Relaxed structures: InAuNiSn

In InAuNiSn, every Ni atom was replaced by Cu or Pd. Each began in the structure of InAuNiSn, and the atoms and the lattice relaxed within its symmetry.

InAuNiSn (P3m1), relaxed in PBEsol (VASP):
{"group": "P3m1", "cell": {"a": 4.127, "c": 5.207}, "sites": [["Au", "1a", 0, 0, 0.4972], ["In", "1b", "1/3", "2/3", 0.2166], ["Ni", "1a", 0, 0, 0.9957], ["Sn", "1c", "2/3", "1/3", 0.7904]]}

InAuPdSn (P3m1), held on the lattice of InAuNiSn, relaxed in PBEsol (VASP):
{"group": "P3m1", "cell": {"a": 4.127, "c": 5.207}, "sites": [["Au", "1a", 0, 0, 0.4986], ["In", "1b", "1/3", "2/3", 0.2365], ["Pd", "1a", 0, 0, 0.9982], ["Sn", "1c", "2/3", "1/3", 0.7668]]}
